Relaxed structures from a DFT study of Sn on Zr's site in ZrO2 (P42/nmc)

They can include metastable forms and reference structures, such as a clean host or a free molecule. Learned potentials proposed many of the starting structures, and made any amorphous part.

A periodic cell (O40SnZr19), relaxed in r2SCAN:
60
Lattice="3.6008 7.2017 -5.2272 3.6008 7.2017 5.2272 7.2017 -3.6008 -5.2272" pbc="T T T"
O 9.915 2.736 -8.114
O 8.099 4.485 -7.574
Zr 6.312 4.501 -6.547
Zr 9.909 4.494 -6.518
O 6.315 2.721 -5.5
O 9.897 2.678 -5.498
O 6.301 6.293 -5.515
O 9.898 6.313 -5.501
O 13.49 9.906 -5.499
O 8.073 0.9 -4.965
O 4.457 4.487 -4.969
O 8.129 4.499 -4.964
O 11.741 8.089 -4.959
O 8.097 8.105 -4.941
Zr 8.102 -0.893 -3.929
Zr 4.509 2.698 -3.917
Zr 8.102 2.698 -3.921
Zr 4.501 6.282 -3.931
Zr 8.103 6.293 -3.928
Zr 11.686 6.299 -3.915
Zr 8.102 9.916 -3.93
Zr 11.704 9.9 -3.924
O 6.318 -0.947 -2.877
O 2.695 2.691 -2.903
O 6.302 2.729 -2.882
O 9.905 2.671 -2.881
O 6.305 6.191 -2.923
O 9.89 6.348 -2.876
O 9.892 9.864 -2.887
O 6.302 10.005 -2.922
O 4.512 0.896 -2.328
O 8.081 0.915 -2.347
O 4.485 4.488 -2.344
O 8.129 4.486 -2.348
O 4.559 8.097 -2.327
O 8.044 8.103 -2.328
O 11.711 8.117 -2.348
O 8.122 11.713 -2.345
Zr 2.705 0.899 -1.31
Zr 6.304 0.904 -1.297
Zr 2.696 4.499 -1.321
Zr 6.311 4.506 -1.33
Zr 9.908 4.494 -1.297
Sn 6.301 8.101 -1.303
Zr 9.899 8.103 -1.292
Zr 6.3 11.695 -1.331
O 2.706 2.707 -0.291
O 6.324 2.691 -0.27
O 9.915 6.283 -0.272
O 6.31 6.353 -0.288
O 6.303 9.847 -0.287
O 0.907 0.894 0.286
O 4.547 4.511 0.26
O 8.066 4.51 0.268
O 4.41 8.099 0.307
O 8.203 8.101 0.307
Zr 4.495 6.297 1.31
Zr 8.121 6.3 1.314
O 6.309 6.308 2.325
O 4.496 8.106 2.901

A periodic cell (O40SnZr19, charge +2), relaxed in r2SCAN:
60
Lattice="3.6008 7.2017 -5.2272 3.6008 7.2017 5.2272 7.2017 -3.6008 -5.2272" pbc="T T T"
O 9.995 2.933 -8.101
O 7.972 4.485 -7.666
Zr 6.189 4.479 -6.588
Zr 9.616 4.52 -6.498
O 6.31 2.712 -5.526
O 9.874 2.688 -5.462
O 6.253 6.257 -5.516
O 9.805 6.347 -5.483
O 13.524 9.879 -5.508
O 4.463 4.434 -5.051
O 8.081 0.944 -5.042
O 8.08 4.513 -5.011
O 8.031 8.12 -5.024
O 11.735 8.114 -5.023
Zr 8.078 -0.825 -4.029
Zr 4.535 2.651 -3.952
Zr 4.513 6.208 -4.029
Zr 8.1 2.712 -3.947
Zr 8.14 6.345 -3.931
Zr 11.789 6.415 -3.87
Zr 8.075 9.858 -3.943
Zr 11.743 9.956 -3.944
O 6.367 -1.142 -2.888
O 6.312 2.708 -2.883
O 9.862 2.714 -2.855
O 9.964 6.35 -2.899
O 6.228 6.557 -2.88
O 6.207 9.659 -2.858
O 9.905 9.88 -2.934
O 2.77 2.691 -2.846
O 4.532 0.803 -2.404
O 8.081 0.845 -2.431
O 4.545 4.567 -2.43
O 8.079 4.621 -2.406
O 8.224 8.105 -2.43
O 11.822 8.164 -2.432
O 7.997 11.633 -2.439
Zr 10.013 8.118 -1.351
Zr 2.702 0.888 -1.302
Zr 6.301 0.91 -1.318
Zr 2.797 4.53 -1.314
Zr 6.315 4.521 -1.307
Zr 9.902 4.512 -1.333
Sn 6.552 8.083 -1.348
Zr 6.224 11.659 -1.296
O 4.511 8.098 -1.099
O 2.681 2.745 -0.268
O 6.314 2.702 -0.292
O 9.967 6.311 -0.3
O 6.344 6.344 -0.237
O 6.305 9.826 -0.227
O 4.527 4.485 0.202
O 8.133 4.508 0.196
O 8.184 8.08 0.209
O 0.928 0.893 0.353
O 4.386 8.111 0.373
Zr 4.467 6.191 1.34
Zr 8.089 6.28 1.299
O 6.255 6.266 2.344
O 4.509 8.113 2.864

A periodic cell (O40SnZr19, charge -2), relaxed in r2SCAN:
60
Lattice="3.6008 7.2017 -5.2272 3.6008 7.2017 5.2272 7.2017 -3.6008 -5.2272" pbc="T T T"
O 9.874 2.536 -8.128
O 8.171 4.557 -7.576
Zr 6.346 4.514 -6.503
Zr 9.915 4.517 -6.491
O 6.381 2.686 -5.531
O 9.826 2.71 -5.53
O 6.369 6.33 -5.488
O 9.833 6.33 -5.529
O 13.561 9.834 -5.496
O 8.091 8.141 -5.021
O 8.123 0.886 -4.934
O 4.675 4.497 -4.934
O 8.082 4.51 -4.935
O 11.539 8.128 -4.942
Zr 8.1 -0.953 -3.944
Zr 4.454 2.701 -3.902
Zr 8.103 2.697 -3.92
Zr 4.477 6.296 -3.929
Zr 8.106 6.348 -3.943
Zr 11.702 6.321 -3.913
Zr 8.127 9.9 -3.929
Zr 11.704 9.9 -3.924
O 6.307 -0.723 -2.914
O 6.291 2.679 -2.91
O 9.918 2.721 -2.909
O 9.9 6.125 -2.911
O 6.296 6.18 -2.917
O 6.31 10.02 -2.915
O 9.935 10.065 -2.902
O 2.662 2.687 -2.826
O 4.31 8.102 -2.521
O 8.297 8.105 -2.521
O 4.474 0.964 -2.358
O 8.119 0.983 -2.311
O 4.472 4.431 -2.318
O 8.091 4.42 -2.312
O 11.639 8.045 -2.349
O 8.135 11.773 -2.318
Zr 6.283 4.51 -1.352
Zr 6.325 11.69 -1.351
Zr 2.704 0.898 -1.309
Zr 6.291 0.94 -1.342
Zr 2.662 4.485 -1.276
Zr 9.919 4.459 -1.343
Sn 6.305 8.101 -1.31
Zr 9.895 8.08 -1.265
O 2.641 2.669 -0.26
O 6.25 2.765 -0.267
O 9.978 6.269 -0.301
O 6.308 6.108 -0.098
O 6.302 10.091 -0.097
O 0.916 0.855 0.207
O 4.329 4.501 0.293
O 8.27 4.47 0.285
O 4.383 8.106 0.298
O 8.221 8.093 0.297
Zr 4.551 6.295 1.325
Zr 8.105 6.276 1.312
O 6.344 6.313 2.402
O 4.534 8.042 2.87

A periodic cell (O40SnZr19, charge -1, atomic moments summing to 0.9 μB), relaxed in r2SCAN:
60
Lattice="3.6008 7.2017 -5.2272 3.6008 7.2017 5.2272 7.2017 -3.6008 -5.2272" pbc="T T T"
O 9.893 2.648 -8.117
O 8.126 4.522 -7.574
Zr 6.32 4.505 -6.524
Zr 9.912 4.507 -6.519
O 6.338 2.7 -5.513
O 9.871 2.697 -5.513
O 6.329 6.309 -5.498
O 9.873 6.319 -5.513
O 13.528 9.879 -5.498
O 4.56 4.497 -4.952
O 8.091 8.115 -4.982
O 11.653 8.111 -4.955
O 8.103 0.894 -4.95
O 8.105 4.503 -4.95
Zr 8.105 -0.92 -3.93
Zr 4.486 2.698 -3.915
Zr 8.103 2.697 -3.922
Zr 4.496 6.299 -3.925
Zr 8.103 6.315 -3.93
Zr 11.704 6.306 -3.919
Zr 8.109 9.9 -3.925
Zr 11.704 9.9 -3.922
O 6.307 -0.845 -2.893
O 2.687 2.685 -2.863
O 6.299 2.701 -2.894
O 9.908 2.698 -2.894
O 6.299 6.209 -2.905
O 9.902 6.243 -2.892
O 6.307 9.99 -2.904
O 9.915 9.951 -2.89
O 4.446 8.101 -2.423
O 8.162 8.102 -2.421
O 4.495 0.924 -2.348
O 8.103 0.934 -2.331
O 4.483 4.467 -2.332
O 8.106 4.467 -2.332
O 11.684 8.079 -2.347
O 8.124 11.735 -2.332
Zr 2.704 0.899 -1.31
Zr 6.298 0.916 -1.321
Zr 2.686 4.494 -1.296
Zr 6.296 4.507 -1.327
Zr 9.91 4.483 -1.321
Sn 6.304 8.101 -1.308
Zr 9.897 8.092 -1.293
Zr 6.312 11.694 -1.325
O 2.68 2.691 -0.27
O 6.283 2.721 -0.27
O 9.938 6.28 -0.286
O 6.305 6.242 -0.196
O 6.304 9.959 -0.195
O 0.915 0.883 0.244
O 4.446 4.502 0.275
O 8.155 4.488 0.272
O 4.413 8.104 0.287
O 8.193 8.097 0.287
Zr 4.52 6.3 1.312
Zr 8.105 6.293 1.308
O 6.319 6.313 2.365
O 4.511 8.078 2.879

A periodic cell (O40SnZr19, charge +2), relaxed in r2SCAN:
60
Lattice="3.6008 7.2017 -5.2272 3.6008 7.2017 5.2272 7.2017 -3.6008 -5.2272" pbc="T T T"
O 9.871 2.754 -8.133
O 8.029 4.452 -7.649
Zr 9.809 4.456 -6.631
Zr 6.279 4.463 -6.535
O 6.312 2.688 -5.49
O 10.156 2.74 -5.498
O 10.139 6.188 -5.472
O 13.47 9.935 -5.5
O 6.286 6.217 -5.448
O 11.749 8.184 -5.053
O 8.192 0.906 -5.013
O 4.367 4.442 -5.019
O 8.17 4.447 -5.035
O 8.15 7.968 -5.014
Zr 11.669 9.982 -3.972
Zr 8.097 -0.919 -3.928
Zr 4.483 2.678 -3.921
Zr 8.085 2.664 -3.915
Zr 8.112 6.188 -3.895
Zr 4.475 6.266 -3.936
Zr 11.715 6.559 -3.866
Zr 8.1 9.765 -3.948
O 6.257 -0.982 -2.878
O 9.871 2.565 -2.852
O 6.287 2.731 -2.893
O 6.315 6.264 -2.877
O 9.89 9.816 -2.905
O 6.308 9.906 -2.894
O 2.722 2.722 -2.831
O 9.89 6.342 -2.828
O 8.051 0.83 -2.412
O 4.533 0.87 -2.376
O 4.485 4.543 -2.408
O 8.098 4.478 -2.401
O 8.072 8.086 -2.379
O 11.728 8.12 -2.393
O 8.111 11.634 -2.402
O 4.518 8.089 -2.266
Sn 6.329 8.073 -1.384
Zr 2.81 0.817 -1.25
Zr 6.34 0.819 -1.294
Zr 2.732 4.453 -1.293
Zr 6.25 4.489 -1.339
Zr 9.898 8.099 -1.319
Zr 6.254 11.679 -1.334
Zr 9.785 4.533 -1.237
O 2.739 2.626 -0.258
O 6.331 2.655 -0.305
O 6.088 9.757 -0.252
O 9.932 6.317 -0.229
O 6.094 6.396 -0.238
O 0.913 0.874 0.245
O 4.542 4.341 0.171
O 8.026 4.586 0.19
O 8.113 8.104 0.226
Zr 4.483 5.98 1.343
Zr 8.058 6.365 1.319
O 4.464 8.073 1.484
O 6.29 6.283 2.407
O 4.483 8.086 2.963

A periodic cell (O96SnZr47), relaxed in r2SCAN:
144
Lattice="0 -7.2017 10.4544 7.2017 -10.8025 0 7.2017 10.8025 0" pbc="T T T"
O 4.504 -6.307 0.273
O 8.102 -6.295 0.263
O 4.499 -2.708 0.263
O 8.097 -2.697 0.282
O 11.707 -2.696 0.283
O 0.902 0.903 0.281
O 4.501 0.899 0.281
O 8.098 0.899 0.274
O 11.708 0.899 0.274
O 4.5 4.506 0.264
O 8.1 4.495 0.274
O 8.104 8.097 0.265
Zr 8.109 -8.09 1.296
Zr 4.503 -4.506 1.306
Zr 8.1 -4.499 1.308
Zr 11.706 -4.499 1.308
Zr 0.906 -0.908 1.297
Zr 4.496 -0.911 1.297
Zr 8.095 -0.895 1.315
Zr 11.71 -0.894 1.315
Zr 4.496 2.71 1.297
Zr 8.097 2.693 1.313
Zr 11.709 2.693 1.312
Zr 8.1 6.297 1.305
O 6.318 -8.128 2.344
O 9.903 -8.014 2.309
O 2.701 -4.498 2.342
O 6.302 -4.503 2.341
O 9.903 -4.507 2.345
O 2.7 -0.989 2.308
O 6.286 -0.874 2.347
O 9.903 -0.897 2.342
O 13.519 -0.872 2.347
O 6.287 2.672 2.345
O 9.903 2.696 2.339
O 6.303 6.301 2.342
O 8.162 -9.901 2.903
O 4.505 -6.311 2.882
O 8.092 -6.287 2.888
O 0.887 -2.716 2.883
O 4.512 -2.718 2.886
O 8.099 -2.693 2.886
O 11.706 -2.694 2.886
O 4.442 0.898 2.904
O 8.101 0.9 2.893
O 11.705 0.901 2.893
O 4.514 4.514 2.886
O 8.099 4.493 2.881
Zr 6.311 -9.901 3.936
Zr 2.702 -6.3 3.922
Zr 6.301 -6.301 3.921
Zr 9.904 -6.313 3.905
Zr 2.699 -2.69 3.9
Zr 6.303 -2.703 3.921
Zr 9.902 -2.703 3.925
Zr 13.503 -2.702 3.92
Sn 2.701 0.9 3.925
Zr 6.293 0.899 3.938
Zr 9.903 0.9 3.917
Zr 6.305 4.502 3.92
O 9.908 -8.159 4.942
O 2.701 -4.498 4.942
O 9.903 -4.505 4.948
O 2.7 -0.844 4.939
O 6.284 -11.714 4.955
O 6.288 -8.09 4.957
O 6.303 -4.503 4.96
O 13.504 -4.502 4.96
O 6.318 -0.914 4.957
O 9.902 -0.9 4.957
O 6.321 2.712 4.955
O 9.904 2.699 4.954
O 4.51 -9.903 5.495
O 8.02 -9.902 5.53
O 4.493 -6.295 5.498
O 8.127 -6.317 5.498
O 11.682 -6.316 5.499
O 0.922 -2.685 5.494
O 4.477 -2.687 5.492
O 8.11 -2.709 5.501
O 11.695 -2.709 5.501
O 4.589 0.9 5.531
O 8.094 0.899 5.496
O 8.112 4.508 5.499
Zr 8.09 -11.699 6.544
Zr 4.5 -8.099 6.529
Zr 8.093 -8.108 6.546
Zr 11.715 -8.108 6.547
Zr 0.904 -4.492 6.528
Zr 4.498 -4.493 6.528
Zr 8.106 -4.511 6.532
Zr 11.699 -4.51 6.533
Zr 4.51 -0.897 6.542
Zr 8.105 -0.905 6.531
Zr 11.7 -0.905 6.531
Zr 8.105 2.703 6.529
O 6.294 -11.705 7.577
O 9.901 -11.704 7.559
O 2.702 -8.1 7.56
O 6.296 -8.101 7.576
O 9.905 -8.1 7.563
O 2.701 -4.494 7.559
O 6.301 -4.502 7.565
O 9.903 -4.508 7.569
O 13.504 -4.501 7.565
O 6.307 -0.902 7.576
O 9.903 -0.904 7.567
O 6.311 2.702 7.578
O 8.098 -13.501 8.109
O 4.499 -9.903 8.107
O 8.102 -9.902 8.131
O 0.902 -6.297 8.112
O 4.5 -6.298 8.112
O 8.099 -6.304 8.117
O 11.708 -6.304 8.117
O 4.505 -2.699 8.109
O 8.105 -2.706 8.113
O 11.7 -2.705 8.112
O 4.501 0.898 8.13
O 8.104 0.9 8.107
Zr 6.298 -13.503 9.147
Zr 2.701 -9.908 9.14
Zr 2.702 -6.301 9.141
Zr 9.903 -6.302 9.148
Zr 2.702 -2.695 9.138
Zr 6.306 -2.701 9.146
Zr 9.902 -2.705 9.15
Zr 6.296 -9.903 9.152
Zr 9.903 -9.898 9.157
Zr 6.298 -6.301 9.151
Zr 13.509 -6.301 9.151
Zr 6.308 0.899 9.153
O 6.306 -15.302 10.182
O 6.3 -11.704 10.186
O 9.902 -11.7 10.182
O 2.701 -8.102 10.165
O 6.298 -8.104 10.186
O 9.903 -8.098 10.186
O 13.509 -8.104 10.187
O 2.703 -4.5 10.164
O 6.299 -4.5 10.182
O 9.903 -4.505 10.185
O 6.303 -0.902 10.186
O 9.902 -0.905 10.182

A periodic cell (O96SnZr47, charge +2), relaxed in r2SCAN:
144
Lattice="0 -7.2017 10.4544 7.2017 -10.8025 0 7.2017 10.8025 0" pbc="T T T"
O 4.52 -2.72 0.248
O 8.106 -2.716 0.177
O 8.107 0.878 0.243
O 11.702 0.892 0.244
O 4.508 4.492 0.248
O 8.107 4.49 0.25
O 8.109 8.097 0.25
O 4.503 -6.311 0.252
O 8.105 -6.31 0.252
O 11.69 -2.718 0.255
O 4.52 0.89 0.258
O 0.899 0.89 0.351
Zr 8.108 -8.082 1.333
Zr 4.506 -4.526 1.321
Zr 8.104 -4.512 1.285
Zr 11.712 -4.529 1.324
Zr 0.906 -0.928 1.34
Zr 4.506 -0.913 1.303
Zr 8.1 -0.921 1.274
Zr 11.697 -0.904 1.301
Zr 4.506 2.697 1.289
Zr 8.1 2.682 1.28
Zr 11.695 2.694 1.287
Zr 8.104 6.285 1.296
O 9.927 -8.076 2.346
O 2.696 -4.488 2.346
O 6.313 -4.528 2.346
O 9.899 -4.529 2.348
O 6.307 -0.896 2.338
O 9.892 -0.925 2.333
O 6.303 2.676 2.334
O 9.896 2.703 2.33
O 6.317 6.313 2.346
O 6.284 -8.152 2.355
O 2.721 -0.932 2.351
O 13.492 -0.864 2.36
O 8.101 -2.714 2.83
O 11.658 0.883 2.837
O 4.512 -6.313 2.866
O 8.096 -6.332 2.862
O 0.898 -2.683 2.867
O 4.51 -2.714 2.867
O 11.719 -2.697 2.868
O 4.497 0.887 2.865
O 8.103 0.89 2.862
O 4.515 4.508 2.864
O 8.104 4.496 2.866
O 8.136 -9.908 3.055
Zr 6.217 -9.911 3.868
Zr 2.707 -6.341 3.897
Zr 6.31 -6.305 3.925
Zr 9.907 -6.3 3.908
Zr 2.706 -2.722 3.913
Zr 6.308 -2.69 3.887
Zr 9.906 -2.683 3.884
Zr 13.514 -2.716 3.928
Sn 2.767 0.889 3.887
Zr 6.316 0.893 3.919
Zr 9.873 0.891 3.904
Zr 6.306 4.473 3.895
O 2.807 -4.571 4.935
O 13.44 -4.561 4.95
O 6.234 -4.46 4.941
O 10.005 -4.449 4.934
O 6.561 -11.655 4.977
O 6.557 -8.167 4.973
O 9.698 -8.202 4.978
O 6.293 -0.906 4.957
O 9.94 -0.894 4.956
O 2.498 -0.82 4.984
O 6.296 2.691 4.96
O 9.943 2.672 4.959
O 8.141 -6.143 5.428
O 0.943 -2.88 5.439
O 8.119 -2.673 5.444
O 4.604 -9.913 5.461
O 4.626 -6.375 5.492
O 11.589 -6.37 5.485
O 4.388 -2.648 5.488
O 11.829 -2.647 5.49
O 4.486 0.894 5.48
O 8.102 0.892 5.47
O 8.124 4.455 5.478
Zr 4.505 -4.507 6.496
Zr 11.709 -4.51 6.499
Zr 8.111 -4.396 6.545
Zr 8.107 -0.895 6.528
Zr 8.106 2.671 6.54
Zr 8.11 -12.014 6.581
Zr 4.512 -8.128 6.555
Zr 11.708 -8.124 6.553
Zr 8.11 -7.808 6.577
Zr 0.908 -4.621 6.565
Zr 4.501 -0.891 6.551
Zr 11.717 -0.895 6.552
O 8.104 -9.91 6.671
O 6.301 -11.749 7.622
O 9.921 -11.746 7.623
O 2.71 -8.117 7.569
O 6.298 -8.071 7.615
O 9.923 -8.062 7.613
O 2.704 -4.518 7.564
O 6.316 -4.504 7.552
O 9.904 -4.501 7.555
O 13.518 -4.514 7.567
O 6.305 -0.907 7.565
O 9.914 -0.905 7.562
O 6.308 2.689 7.574
O 8.11 -13.532 8.093
O 4.486 -9.915 8.091
O 8.108 -9.908 8.143
O 0.907 -6.325 8.132
O 4.491 -6.289 8.101
O 8.108 -6.289 8.085
O 11.73 -6.28 8.096
O 4.521 -2.739 8.095
O 8.11 -2.691 8.082
O 11.697 -2.735 8.096
O 4.529 0.894 8.101
O 8.109 0.887 8.088
Zr 6.28 -6.313 9.145
Zr 9.942 -6.316 9.142
Zr 6.308 -2.711 9.14
Zr 9.91 -2.713 9.142
Zr 6.277 -13.519 9.154
Zr 2.681 -9.913 9.157
Zr 6.192 -9.921 9.207
Zr 10.024 -9.926 9.21
Zr 2.717 -6.309 9.162
Zr 13.501 -6.309 9.17
Zr 2.741 -2.717 9.153
Zr 6.337 0.893 9.158
O 6.304 -15.315 10.195
O 6.288 -11.721 10.21
O 9.927 -11.722 10.212
O 2.712 -8.114 10.191
O 6.288 -8.115 10.2
O 9.931 -8.113 10.2
O 13.5 -8.119 10.196
O 2.705 -4.516 10.19
O 6.312 -4.507 10.174
O 9.909 -4.509 10.175
O 6.306 -0.907 10.183
O 9.907 -0.91 10.182

A periodic cell (O96SnZr47, charge -2), relaxed in r2SCAN:
144
Lattice="0 -7.2017 10.4544 7.2017 -10.8025 0 7.2017 10.8025 0" pbc="T T T"
O 0.931 0.899 0.183
O 4.471 0.9 0.183
O 4.501 -6.296 0.266
O 8.082 -6.302 0.274
O 4.513 -2.699 0.265
O 8.108 -2.704 0.292
O 11.696 -2.704 0.292
O 8.109 0.901 0.281
O 11.695 0.901 0.281
O 4.519 4.5 0.274
O 8.101 4.508 0.266
O 8.092 8.106 0.265
Zr 8.084 -8.133 1.295
Zr 4.501 -4.489 1.31
Zr 8.11 -4.513 1.328
Zr 11.696 -4.512 1.329
Zr 0.882 -0.873 1.294
Zr 4.519 -0.872 1.292
Zr 8.114 -0.906 1.319
Zr 11.69 -0.905 1.319
Zr 4.519 2.67 1.296
Zr 8.108 2.714 1.304
Zr 11.696 2.714 1.303
Zr 8.101 6.313 1.308
O 6.274 -7.972 2.318
O 9.902 -7.985 2.287
O 2.699 -4.487 2.32
O 6.3 -4.5 2.333
O 2.701 -1.012 2.282
O 6.327 -1.026 2.324
O 13.477 -1.024 2.322
O 9.902 2.687 2.338
O 6.328 2.827 2.318
O 6.303 6.303 2.333
O 9.903 -4.51 2.357
O 9.903 -0.886 2.369
O 7.907 -9.899 2.702
O 4.694 0.898 2.703
O 4.469 -6.261 2.881
O 8.1 -6.262 2.912
O 0.897 -2.731 2.901
O 4.503 -2.738 2.903
O 8.134 -2.739 2.906
O 11.671 -2.741 2.906
O 8.088 0.9 2.878
O 11.717 0.901 2.878
O 4.504 4.534 2.91
O 8.133 4.541 2.88
Zr 6.291 -9.905 3.933
Zr 2.7 -6.269 3.924
Zr 6.289 -6.3 3.915
Zr 9.903 -6.324 3.907
Zr 2.7 -2.675 3.896
Zr 6.306 -2.7 3.921
Zr 13.498 -2.7 3.921
Sn 2.701 0.901 3.916
Zr 6.311 0.897 3.934
Zr 9.902 0.895 3.929
Zr 6.314 4.501 3.916
Zr 9.902 -2.735 3.95
O 6.21 -11.698 4.938
O 6.215 -8.107 4.933
O 6.301 -4.501 4.945
O 13.504 -4.501 4.944
O 6.388 -0.896 4.941
O 6.394 2.695 4.931
O 9.901 2.721 4.928
O 9.904 -4.554 4.986
O 2.699 -4.451 4.958
O 9.904 -0.92 4.951
O 2.7 -1.068 5.146
O 9.904 -7.935 5.15
O 4.432 -9.903 5.511
O 7.96 -9.902 5.55
O 4.476 -6.278 5.485
O 7.972 -6.309 5.524
O 11.836 -6.309 5.524
O 0.769 -2.691 5.517
O 4.629 -2.692 5.517
O 8.127 -2.724 5.519
O 11.681 -2.724 5.518
O 4.643 0.901 5.55
O 8.172 0.897 5.511
O 8.123 4.525 5.485
Zr 4.504 -8.089 6.512
Zr 0.89 -4.485 6.519
Zr 4.511 -4.485 6.52
Zr 8.097 -4.521 6.537
Zr 11.707 -4.521 6.537
Zr 8.102 -0.907 6.53
Zr 11.704 -0.907 6.529
Zr 8.098 2.713 6.512
Zr 8.129 -11.704 6.557
Zr 8.131 -8.101 6.556
Zr 11.672 -8.101 6.558
Zr 4.473 -0.902 6.555
O 2.701 -8.095 7.545
O 2.7 -4.492 7.548
O 6.292 -11.714 7.573
O 6.293 -8.093 7.566
O 6.3 -4.498 7.574
O 9.903 -4.508 7.575
O 13.504 -4.499 7.574
O 6.309 -0.91 7.573
O 9.903 -0.911 7.568
O 6.311 2.711 7.566
O 9.901 -11.655 7.661
O 9.902 -8.145 7.665
O 8.113 -13.496 8.12
O 4.5 -9.902 8.109
O 0.895 -6.296 8.069
O 4.505 -6.296 8.069
O 8.113 -6.308 8.124
O 11.69 -6.31 8.124
O 4.489 -2.692 8.12
O 8.101 -2.706 8.123
O 11.704 -2.707 8.123
O 8.103 0.901 8.108
O 8.096 -9.903 8.151
O 4.507 0.904 8.151
Zr 2.701 -9.897 9.141
Zr 2.7 -6.3 9.111
Zr 6.287 -6.306 9.125
Zr 13.517 -6.306 9.124
Zr 9.903 -2.694 9.141
Zr 6.313 0.9 9.149
Zr 6.304 -13.497 9.152
Zr 6.29 -9.902 9.15
Zr 9.902 -9.91 9.184
Zr 9.901 -6.308 9.179
Zr 2.7 -2.697 9.173
Zr 6.299 -2.694 9.152
O 2.704 -8.1 10.144
O 6.297 -15.318 10.172
O 6.301 -11.7 10.178
O 9.901 -11.718 10.232
O 6.307 -8.09 10.178
O 9.903 -8.1 10.228
O 13.498 -8.09 10.177
O 2.699 -4.502 10.155
O 6.306 -4.513 10.172
O 9.902 -4.493 10.181
O 6.301 -0.897 10.178
O 9.903 -0.893 10.172

A periodic cell (O96SnZr47, charge -1, atomic moments summing to 0.8 μB), relaxed in r2SCAN:
144
Lattice="0 -7.2017 10.4544 7.2017 -10.8025 0 7.2017 10.8025 0" pbc="T T T"
O 0.906 0.898 0.239
O 4.495 0.902 0.239
O 4.5 -6.3 0.271
O 8.095 -6.303 0.269
O 4.503 -2.699 0.267
O 8.102 -2.702 0.28
O 11.701 -2.702 0.28
O 8.103 0.9 0.275
O 11.701 0.9 0.275
O 4.507 4.501 0.269
O 8.103 4.502 0.271
O 8.1 8.102 0.266
Zr 8.099 -8.115 1.304
Zr 4.501 -4.495 1.306
Zr 8.104 -4.509 1.313
Zr 11.701 -4.508 1.313
Zr 0.896 -0.893 1.303
Zr 4.504 -0.888 1.303
Zr 8.104 -0.901 1.312
Zr 11.7 -0.901 1.312
Zr 4.505 2.692 1.304
Zr 8.102 2.703 1.307
Zr 11.702 2.703 1.306
Zr 8.102 6.307 1.305
O 6.293 -8.072 2.336
O 9.903 -8.011 2.311
O 2.7 -4.5 2.331
O 6.301 -4.501 2.337
O 9.903 -4.501 2.345
O 2.7 -0.99 2.309
O 6.309 -0.931 2.338
O 9.902 -0.901 2.349
O 13.495 -0.929 2.338
O 6.31 2.73 2.337
O 9.903 2.7 2.338
O 6.303 6.302 2.337
O 8.053 -9.902 2.815
O 4.55 0.899 2.815
O 4.493 -6.292 2.882
O 8.095 -6.284 2.893
O 0.891 -2.718 2.889
O 4.508 -2.719 2.889
O 8.111 -2.711 2.892
O 11.695 -2.711 2.892
O 8.099 0.9 2.886
O 11.706 0.9 2.886
O 4.51 4.518 2.893
O 8.11 4.51 2.883
Zr 6.309 -9.901 3.927
Zr 2.701 -6.291 3.92
Zr 6.298 -6.299 3.916
Zr 9.904 -6.318 3.915
Zr 2.699 -2.683 3.91
Zr 6.303 -2.702 3.919
Zr 9.903 -2.712 3.93
Zr 13.501 -2.701 3.921
Sn 2.701 0.901 3.918
Zr 6.294 0.898 3.927
Zr 9.902 0.899 3.92
Zr 6.307 4.501 3.919
O 6.271 -11.709 4.95
O 6.272 -8.093 4.948
O 6.332 -0.909 4.95
O 6.331 2.706 4.948
O 9.902 2.705 4.945
O 9.903 -8.061 5.028
O 2.7 -4.485 4.952
O 6.302 -4.501 4.955
O 9.903 -4.517 4.962
O 13.503 -4.502 4.955
O 2.7 -0.941 5.026
O 9.903 -0.904 4.954
O 4.485 -9.902 5.504
O 8.003 -9.902 5.528
O 4.489 -6.293 5.493
O 8.072 -6.302 5.504
O 11.734 -6.303 5.505
O 0.869 -2.699 5.501
O 4.531 -2.699 5.5
O 8.113 -2.709 5.505
O 11.693 -2.71 5.506
O 4.6 0.9 5.528
O 8.118 0.899 5.504
O 8.112 4.51 5.494
Zr 8.112 -11.702 6.538
Zr 4.504 -8.098 6.526
Zr 8.109 -8.102 6.538
Zr 11.692 -8.104 6.539
Zr 0.898 -4.495 6.528
Zr 4.503 -4.495 6.528
Zr 8.102 -4.508 6.535
Zr 11.702 -4.508 6.535
Zr 4.495 -0.901 6.537
Zr 8.101 -0.903 6.532
Zr 11.705 -0.902 6.531
Zr 8.098 2.704 6.525
O 6.299 -11.707 7.571
O 9.904 -11.692 7.6
O 2.7 -8.101 7.558
O 6.298 -8.098 7.571
O 9.9 -8.112 7.602
O 2.701 -4.497 7.561
O 6.301 -4.5 7.569
O 9.902 -4.505 7.571
O 13.503 -4.5 7.569
O 6.305 -0.905 7.572
O 9.903 -0.903 7.567
O 6.304 2.704 7.57
O 8.104 -13.503 8.114
O 4.5 -9.902 8.11
O 8.101 -9.903 8.128
O 0.899 -6.299 8.097
O 4.503 -6.298 8.097
O 8.104 -6.301 8.118
O 11.7 -6.302 8.117
O 4.5 -2.701 8.114
O 8.103 -2.704 8.116
O 11.702 -2.703 8.117
O 4.501 0.9 8.128
O 8.103 0.9 8.109
Zr 6.303 -13.5 9.149
Zr 2.701 -9.901 9.143
Zr 6.296 -9.903 9.149
Zr 2.701 -6.3 9.133
Zr 6.297 -6.303 9.143
Zr 13.508 -6.304 9.142
Zr 6.302 -2.698 9.149
Zr 9.902 -2.699 9.147
Zr 6.306 0.9 9.148
Zr 9.902 -9.905 9.162
Zr 9.902 -6.306 9.155
Zr 2.701 -2.697 9.152
O 6.297 -15.307 10.178
O 6.302 -11.702 10.18
O 9.902 -11.708 10.199
O 2.701 -8.1 10.165
O 6.306 -8.1 10.182
O 9.902 -8.102 10.199
O 13.499 -8.101 10.18
O 2.701 -4.503 10.169
O 6.306 -4.503 10.178
O 9.902 -4.5 10.181
O 6.302 -0.899 10.181
O 9.903 -0.898 10.178
